Relaxed structures: Ta2NbC3

Hydrostatic pressure was applied to Ta2NbC3. The atoms and the lattice relaxed at each pressure.

Ta2NbC3 (P-3m1), at 1.5 GPa, relaxed in PBE (VASP):
{"group": "P-3m1", "cell": {"a": 3.164, "c": 7.745}, "sites": [["C", "1a", 0, 0, 0], ["C", "2d", "1/3", "2/3", 0.3313], ["Nb", "1b", 0, 0, 0.5], ["Ta", "2d", "1/3", "2/3", 0.832]]}

Ta2NbC3 (P-3m1), at 3 GPa, relaxed in PBE (VASP):
{"group": "P-3m1", "cell": {"a": 3.159, "c": 7.734}, "sites": [["C", "1a", 0, 0, 0], ["C", "2d", "1/3", "2/3", 0.3313], ["Nb", "1b", 0, 0, 0.5], ["Ta", "2d", "1/3", "2/3", 0.832]]}

Ta2NbC3 (P-3m1), at 6 GPa, relaxed in PBE (VASP):
{"group": "P-3m1", "cell": {"a": 3.149, "c": 7.711}, "sites": [["C", "1a", 0, 0, 0], ["C", "2d", "1/3", "2/3", 0.3314], ["Nb", "1b", 0, 0, 0.5], ["Ta", "2d", "1/3", "2/3", 0.832]]}
